Relaxed structures: HfTi5Nb2N8

In HfTi5Nb2N8, one Ti atom in 10 (site 1 of 2) was replaced by V or Mo. All runs used one cell of 32 atoms, in which the atoms and the lattice relaxed.

HfTi5Nb2N8 (I4/mmm), relaxed in HSE06:
{"group": "I4/mmm", "cell": {"a": 6.078, "c": 8.608}, "sites": [["Hf", "2b", 0, 0, 0.5], ["N", "4d", 0, 0.5, 0.25], ["N", "4e", 0, 0, 0.2455], ["N", "8h", 0.2449, 0.2449, 0], ["Nb", "4c", 0, 0.5, 0], ["Ti", "2a", 0, 0, 0], ["Ti", "8f", 0.25, 0.25, 0.25]]}

V substituting for Ti (site 1 of 2) in HfTi5Nb2N8 (I4/mmm), 1 in 10, spin-polarized, relaxed in PBEsol:
{"group": "C2/m", "cell": {"a": 8.578, "b": 8.578, "c": 8.579, "beta": 90.09}, "sites": [["Hf", "4i", 0.2488, 0.5, 0.2485], ["N", "4g", 0, 0.2507, 0], ["N", "4h", 0, 0.25, 0.5], ["N", "4i", 0.0044, 0, 0.2496], ["N", "4i", 0.0055, 0.5, 0.7511], ["N", "4i", 0.2499, 0, 0.0048], ["N", "4i", 0.25, 0, 0.496], ["N", "8j", 0.2496, 0.2451, 0.25], ["Nb", "8j", 0.0004, 0.2503, 0.7508], ["Ti", "2a", 0, 0, 0], ["Ti", "2c", 0, 0, 0.5], ["Ti", "2d", 0, 0.5, 0.5], ["Ti", "4e", 0.25, 0.25, 0], ["Ti", "4f", 0.25, 0.25, 0.5], ["Ti", "4i", 0.2494, 0.5, 0.7515], ["V", "2b", 0, 0.5, 0]]}

V substituting for Ti (site 1 of 2) in HfTi5Nb2N8 (I4/mmm), 1 in 10, spin-polarized, relaxed in r2SCAN:
{"group": "C2/m", "cell": {"a": 8.649, "b": 8.643, "c": 8.647, "beta": 90.1}, "sites": [["Hf", "4i", 0.2496, 0.5, 0.249], ["N", "4g", 0, 0.2497, 0], ["N", "4h", 0, 0.2504, 0.5], ["N", "4i", 0.0038, 0, 0.2488], ["N", "4i", 0.0046, 0.5, 0.7503], ["N", "4i", 0.249, 0, 0.004], ["N", "4i", 0.2493, 0.5, 0.5033], ["N", "8j", 0.2497, 0.2459, 0.2505], ["Nb", "8j", 0.0003, 0.2492, 0.7503], ["Ti", "2a", 0, 0, 0], ["Ti", "2c", 0, 0, 0.5], ["Ti", "2d", 0, 0.5, 0.5], ["Ti", "4e", 0.25, 0.25, 0], ["Ti", "4f", 0.25, 0.25, 0.5], ["Ti", "4i", 0.2488, 0, 0.2497], ["V", "2b", 0, 0.5, 0]]}

Mo substituting for Ti (site 1 of 2) in HfTi5Nb2N8 (I4/mmm), 1 in 10, relaxed in PBEsol:
32
Lattice="-6.0831 0.0062 -0.0052 0.0062 -6.0831 -0.0054 0.0074 0.0076 8.5917" pbc="T T T"
N -1.496 -4.59 0.005
Hf -3.054 -3.047 0.018
Nb -0.004 -3.043 0.022
N -4.6 -1.489 0.004
N -1.496 -1.502 0.008
Nb -3.038 -0.013 -0.001
Ti -0.014 0 0.019
Mo -4.637 -4.484 2.149
N -0.032 -0.035 2.113
N -3.06 -6.06 2.151
Ti -1.472 -4.535 2.155
N -3.008 -3.011 2.199
N -0.085 -2.958 2.157
Ti -4.591 -1.565 2.151
Ti -1.565 -1.478 2.157
Hf 0.01 -6.072 4.289
N -4.52 -4.522 4.337
N -1.548 -4.526 4.303
Ti -3.043 -3.028 4.293
Nb -0.001 -3.038 4.292
N -4.537 -1.541 4.302
N -1.541 -1.547 4.304
Nb -3.03 -0.005 4.314
N -3.042 -6.071 6.447
Ti -1.517 -4.551 6.447
Ti -4.573 -4.539 6.446
N -3.041 -3.028 6.417
N -0.004 -3.032 6.453
Ti -4.568 -1.512 6.452
Ti -1.53 -1.506 6.451
N -0.008 0.005 6.486
N -4.59 -4.593 8.554

Mo substituting for Ti (site 1 of 2) in HfTi5Nb2N8 (I4/mmm), 1 in 10, relaxed in r2SCAN:
32
Lattice="-6.1291 0.0151 -0.0062 0.0151 -6.1291 -0.006 0.0087 0.0085 8.6411" pbc="T T T"
Ti 0 -6.128 0.019
N -1.502 -4.62 0.006
Nb -6.113 -3.065 0.038
Hf -3.07 -3.072 0.023
N -4.626 -1.502 0.005
N -1.496 -1.53 0.008
N -0.038 -0.037 2.129
N -3.09 -6.085 2.162
Mo -4.702 -4.473 2.162
Ti -1.451 -4.549 2.173
N -3.024 -3.023 2.207
N -0.12 -2.941 2.168
Ti -4.642 -1.596 2.157
Ti -1.613 -1.449 2.168
Hf -6.103 -6.105 4.3
N -1.544 -4.565 4.326
Nb -6.111 -3.062 4.285
Ti -3.061 -3.046 4.311
N -1.531 -1.566 4.328
N -4.571 -1.544 4.324
N -4.539 -4.564 4.367
Nb -3.036 -0.015 4.361
N -3.059 -6.107 6.482
Ti -4.602 -4.565 6.483
Ti -1.519 -4.586 6.478
N 0.004 -3.057 6.488
N -3.055 -3.049 6.46
Ti -4.595 -1.519 6.493
Ti -1.554 -1.499 6.488
N -0.004 0.002 6.517
N -4.603 -4.628 8.598
Nb -3.039 -0.016 8.616

Mo substituting for Ti (site 1 of 2) in HfTi5Nb2N8 (I4/mmm), 1 in 10, relaxed in HSE06:
32
Lattice="-6.097 0.0162 -0.0075 0.0162 -6.0972 -0.0084 0.0105 0.0119 8.5878" pbc="T T T"
N -1.485 -4.599 0.004
Hf -3.052 -3.059 0.027
Nb -6.085 -3.042 0.044
N -4.604 -1.49 0.004
N -1.474 -1.526 0.008
Ti -0.022 0 0.033
N -3.075 -6.05 2.145
Mo -4.678 -4.448 2.143
Ti -4.632 -1.602 2.14
N -0.046 -0.044 2.107
Ti -1.424 -4.509 2.158
N -3.001 -2.998 2.2
N -0.126 -2.918 2.155
Ti -1.621 -1.423 2.156
Hf -6.067 -6.073 4.264
N -4.509 -4.53 4.346
N -1.539 -4.536 4.295
Nb 0.012 -3.053 4.259
Ti -3.042 -3.018 4.276
N -1.517 -1.569 4.299
N -4.542 -1.542 4.295
Nb -3.005 -0.031 4.338
N -3.043 -6.07 6.44
Ti -1.497 -4.555 6.434
Ti -4.582 -4.53 6.438
N -3.033 -3.027 6.412
N 0.004 -3.036 6.448
Ti -1.548 -1.485 6.445
Ti -4.575 -1.518 6.454
N -0.005 0.001 6.484
N -4.583 -4.604 8.53
Nb -3.003 -0.026 8.559
